Relaxed structures: GeBi2Sb2Te7

In GeBi2Sb2Te7, one Sb atom in 6 (site 2 of 2) was replaced by Zn or Pb. All runs used one cell of 36 atoms, in which the atoms and the lattice relaxed.

Zn substituting for Sb (site 2 of 2) in GeBi2Sb2Te7 (P3m1), 1 in 6, relaxed in rev-vdW-DF2 (VASP):
{"group": "P31m", "cell": {"a": 7.482, "c": 23.797}, "sites": [["Bi", "1a", 0, 0, 0.087], ["Bi", "2b", "1/3", "2/3", 0.0863], ["Bi", "3c", 0, 0.3282, 0.6562], ["Ge", "3c", 0, 0.6508, 0.4958], ["Sb", "2b", "1/3", "2/3", 0.3474], ["Sb", "3c", 0, 0.3327, 0.9149], ["Te", "1a", 0, 0, 0.5686], ["Te", "1a", 0, 0, 0.8426], ["Te", "2b", "1/3", "2/3", 0.5692], ["Te", "2b", "1/3", "2/3", 0.8427], ["Te", "3c", 0, 0.323, 0.4286], ["Te", "3c", 0, 0.3318, 0.1621], ["Te", "3c", 0, 0.6651, 0.7326], ["Te", "3c", 0, 0.6656, 0.9982], ["Te", "3c", 0, 0.6657, 0.2766], ["Zn", "1a", 0, 0, 0.3159]]}

Pb substituting for Sb (site 2 of 2) in GeBi2Sb2Te7 (P3m1), 1 in 6, relaxed in rev-vdW-DF2 (VASP):
{"group": "P31m", "cell": {"a": 7.516, "c": 23.826}, "sites": [["Bi", "1a", 0, 0, 0.9164], ["Bi", "2b", "1/3", "2/3", 0.915], ["Bi", "3c", 0, 0.6674, 0.3427], ["Ge", "3c", 0, 0.3328, 0.502], ["Pb", "1a", 0, 0, 0.6563], ["Sb", "2b", "1/3", "2/3", 0.6586], ["Sb", "3c", 0, 0.6669, 0.0862], ["Te", "1a", 0, 0, 0.1579], ["Te", "1a", 0, 0, 0.4288], ["Te", "2b", "1/3", "2/3", 0.1578], ["Te", "2b", "1/3", "2/3", 0.4296], ["Te", "3c", 0, 0.3335, 0.2669], ["Te", "3c", 0, 0.3349, 0.003], ["Te", "3c", 0, 0.3474, 0.7297], ["Te", "3c", 0, 0.6614, 0.5689], ["Te", "3c", 0, 0.671, 0.8402]]}
